Relaxed structures: W2Mo2S3Se5

The amount of Cr in W2Mo2S3Se5 was varied, by putting it in place of one W atom (site 2 of 2) in cells of 48 and 24 atoms. In each cell the atoms and the lattice relaxed.

W2Mo2S3Se5 (P3m1), relaxed in rVV10:
{"group": "P3m1", "cell": {"a": 3.3, "c": 25.765}, "sites": [["Mo", "1a", 0, 0, 0.3782], ["Mo", "1a", 0, 0, 0.8728], ["S", "1a", 0, 0, 0.1904], ["S", "1a", 0, 0, 0.6855], ["S", "1c", "2/3", "1/3", 0.4378], ["Se", "1a", 0, 0, 0.0634], ["Se", "1a", 0, 0, 0.5586], ["Se", "1c", "2/3", "1/3", 0.3115], ["Se", "1c", "2/3", "1/3", 0.8065], ["Se", "1c", "2/3", "1/3", 0.939], ["W", "1c", "2/3", "1/3", 0.1305], ["W", "1c", "2/3", "1/3", 0.6257]]}

Cr substituting for W (site 2 of 2) in W2Mo2S3Se5 (P3m1), 12.5% Cr, relaxed in rVV10 (doubtful):
{"group": "P3m1", "cell": {"a": 6.589, "c": 25.724}, "sites": [["Cr", "1a", 0, 0, 0.6251], ["Mo", "1c", "2/3", "1/3", 0.3789], ["Mo", "1c", "2/3", "1/3", 0.8721], ["Mo", "3d", 0.1667, 0.3333, 0.8722], ["Mo", "3d", 0.1667, 0.3333, 0.3788], ["S", "1a", 0, 0, 0.4384], ["S", "1c", "2/3", "1/3", 0.1905], ["S", "1c", "2/3", "1/3", 0.686], ["S", "3d", 0.0002, 0.5001, 0.4386], ["S", "3d", 0.1616, 0.3232, 0.6839], ["S", "3d", 0.1667, 0.3333, 0.1905], ["Se", "1a", 0, 0, 0.3119], ["Se", "1a", 0, 0, 0.8058], ["Se", "1a", 0, 0, 0.9385], ["Se", "1c", "2/3", "1/3", 0.0633], ["Se", "1c", "2/3", "1/3", 0.559], ["Se", "3d", 0.0004, 0.5002, 0.8056], ["Se", "3d", 0.1625, 0.3251, 0.5602], ["Se", "3d", 0.1667, 0.3333, 0.0633], ["Se", "3d", 0.5001, 0.0001, 0.3119], ["Se", "3d", 0.5001, 0.0001, 0.9385], ["W", "1a", 0, 0, 0.1305], ["W", "3d", 0, 0.5, 0.1305], ["W", "3d", 0.0005, 0.5003, 0.6261]]}

Cr substituting for W (site 2 of 2) in W2Mo2S3Se5 (P3m1), 25% Cr, relaxed in rVV10 (doubtful):
24
Lattice="3.2878 0 0 -1.6439 2.8473 0 0 0 51.347" pbc="T T T"
Se 0 0 1.678
W 1.644 0.949 3.41
S 0 0 4.957
Se 1.644 0.949 8.092
Mo 0 0 9.816
S 1.644 0.949 11.355
Se 0 0 14.504
Cr 1.644 0.949 16.102
S 0 0 17.505
Se 1.644 0.949 20.612
Mo 0 0 22.326
Se 1.644 0.949 24.034
Se 0 0 27.234
W 1.644 0.949 28.966
S 0 0 30.512
Se 1.644 0.949 33.62
Mo 0 0 35.343
S 1.644 0.949 36.881
Se 0 0 39.98
W 1.644 0.949 41.711
S 0 0 43.257
Se 1.644 0.949 46.378
Mo 0 0 48.091
Se 1.644 0.949 49.8
